Ga2Al4N3As3 (P3m1)

The starting structure is that of AlN (P6_3mc), with 1/2 of the N replaced by As and 1/3 of the Al replaced by Ga in one ordered arrangement.

We optimised the atoms and lattice with plane-wave PBEsol in VASP, keeping the symmetry. For comparison we relaxed it with the machine-learned potential PET-OMAD-S.

Computing times, on virtual CPUs of a shared Intel Xeon server
Method | k-points | One run
PBEsol (VASP) | 11×11×2 | 4.2 min on 1 CPU
r2SCAN+D3(BJ) (VASP) | 11×11×2 | 8.7 min on 2 CPUs
PET-OMAD-S | n/a | under 1 s on 1 CPU
One run is the wall time to compute the 12-atom cell from scratch, at fixed geometry with those k-points, plus any analysis of its bands, orbitals and charges, which differs between methods.

The density of states is a broadened average over interpolated bands, and can be 20% or more from the value at the Fermi level itself.

data_Ga2Al4N3As3
_symmetry_space_group_name_H-M 'P3m1'
_symmetry_Int_Tables_number 156
_cell_length_a 3.544
_cell_length_b 3.544
_cell_length_c 17.849
_cell_angle_alpha 90
_cell_angle_beta 90
_cell_angle_gamma 120
loop_
_atom_site_label
_atom_site_fract_x
_atom_site_fract_y
_atom_site_fract_z
N1 0 0 0.1018
N2 0.6667 0.3333 0.6389
N3 0.6667 0.3333 0.9704
Al1 0 0 0.33
Al2 0 0 0.6635
Al3 0.6667 0.3333 0.8646
Al4 0 0 0.9962
Ga1 0.6667 0.3333 0.1297
Ga2 0.6667 0.3333 0.5293
As1 0.6667 0.3333 0.2679
As2 0 0 0.4667
As3 0 0 0.801

At 0 K, PET-OMAD-S finds a vibration that is very soft or unstable.

Method | Formation energy (eV/atom) | Volume per atom (Å³) | Bulk modulus (GPa) | Density of states within 0.4 eV of E_F (states/eV per atom)
PBEsol | −0.401 | 16.18 | n/a | 0.11
PET-OMAD-S | −0.404 | 16.15 | 97 | n/a

It has no band gap in PBEsol.